Tetragonal Pt4NiPd3Ge4 from first principles

Pt4NiPd3Ge4 was modelled from PtNiGe (P4/nmm) by replacing 75% of the Ni by Pd in an ordered pattern.

How was it computed?
r2SCAN: meta-GGA DFT (VASP), gave the structure
PET-OMat-S: machine-learned potential, relaxed for itself

Computing times, on virtual CPUs of a shared Intel Xeon server
Method | k-points | One run
r2SCAN (VASP) | 6×6×6 | not given
r2SCAN (GPAW) | 6×6×6 | 7.5 min on 8 CPUs
PET-OMat-S | n/a | under 1 s on 1 CPU
One run is the wall time to compute the 12-atom cell from scratch, at fixed geometry with those k-points, plus any analysis of its bands, orbitals and charges, which differs between methods.

A machine-learned potential finds that this structure, once disturbed, distorts and gains at least 20 meV per atom. The properties listed below are for a state with no moment on Ni. The density of states is a broadened average over interpolated bands, and can be 20% or more from the value at the Fermi level itself.

Where are the atoms?
data_Pt4NiPd3Ge4
_symmetry_space_group_name_H-M 'I-42m'
_symmetry_Int_Tables_number 121
_cell_length_a 5.335
_cell_length_b 5.335
_cell_length_c 12.693
_cell_angle_alpha 90
_cell_angle_beta 90
_cell_angle_gamma 90
loop_
_atom_site_label
_atom_site_fract_x
_atom_site_fract_y
_atom_site_fract_z
Pd1 0 0.5 0
Ni1 0 0 0
Pd2 0 0 0.5
Ge1 0.2621 0.2621 0.3706
Pt1 0.2444 0.2444 0.1817

What is known of its stability?
At 0 K, PET-OMat-S finds almost no stiffness against one strain.

What does the calculation predict?
Formation energy (eV/atom): r2SCAN gives −0.378, PET-OMat-S gives −0.375
Volume per atom (Å³): r2SCAN gives 15.05, PET-OMat-S gives 15.41
Density of states within 0.4 eV of E_F (states/eV per atom): r2SCAN gives 0.22

It has no band gap in r2SCAN.